Relaxed structures: TiPt8

One point defect at a time was put into TiPt8: Pt vacancy (next to 10 Pt and 2 Ti); Pt vacancy (next to 11 Pt and 1 Ti); Ti-on-Pt antisite (next to 11 Pt and 1 Ti). The perfect cell has 27 atoms. Its lattice was held, and the atoms relaxed.

A neutral Pt vacancy (next to 10 Pt and 2 Ti) in TiPt8 (I4/mmm), 27-atom cell, relaxed in PBE:
{"group": "Fmm2", "cell": {"a": 11.826, "b": 11.892, "c": 11.892}, "sites": [["Pt", "4a", 0, 0, 0.6615], ["Pt", "8c", 0, 0.1547, 0.4951], ["Pt", "8c", 0, 0.1619, 0.167], ["Pt", "8c", 0, 0.1674, 0.8359], ["Pt", "8d", 0.1637, 0, 0.1645], ["Pt", "8d", 0.1667, 0, 0.8383], ["Pt", "16e", 0.1631, 0.1593, 0.3356], ["Pt", "16e", 0.166, 0.1631, 0.0001], ["Pt", "16e", 0.1662, 0.1648, 0.6647], ["Ti", "4a", 0, 0, 0.0018], ["Ti", "8d", 0.1654, 0, 0.4977]]}

A neutral Pt vacancy (next to 11 Pt and 1 Ti) in TiPt8 (I4/mmm), 27-atom cell, relaxed in PBE:
{"group": "Imm2", "cell": {"a": 8.409, "b": 11.826, "c": 8.409}, "sites": [["Pt", "2a", 0, 0, 0.6656], ["Pt", "4c", 0.163, 0.5, 0.161], ["Pt", "4c", 0.1654, 0.5, 0.8383], ["Pt", "4c", 0.1715, 0.5, 0.5003], ["Pt", "4d", 0, 0.3311, 0.3278], ["Pt", "4d", 0, 0.3334, 0.671], ["Pt", "8e", 0.1587, 0.1613, 0.1656], ["Pt", "8e", 0.1625, 0.1678, 0.8389], ["Pt", "8e", 0.1686, 0.164, 0.4971], ["Ti", "2a", 0, 0, 0.0034], ["Ti", "4d", 0, 0.3325, 0.9995]]}

A neutral Ti-on-Pt antisite (next to 11 Pt and 1 Ti) in TiPt8 (I4/mmm), 27-atom cell, relaxed in PBE:
{"group": "Imm2", "cell": {"a": 8.409, "b": 11.826, "c": 8.409}, "sites": [["Pt", "2a", 0, 0, 0.666], ["Pt", "4c", 0.1614, 0.5, 0.1608], ["Pt", "4c", 0.1651, 0.5, 0.8386], ["Pt", "4c", 0.1705, 0.5, 0.4966], ["Pt", "4d", 0, 0.3312, 0.3261], ["Pt", "4d", 0, 0.3348, 0.6708], ["Pt", "8e", 0.1601, 0.1586, 0.1651], ["Pt", "8e", 0.1622, 0.1684, 0.8385], ["Pt", "8e", 0.1684, 0.1662, 0.4996], ["Ti", "2a", 0, 0, 0.3462], ["Ti", "2a", 0, 0, 0.9884], ["Ti", "4d", 0, 0.3326, 0.0003]]}
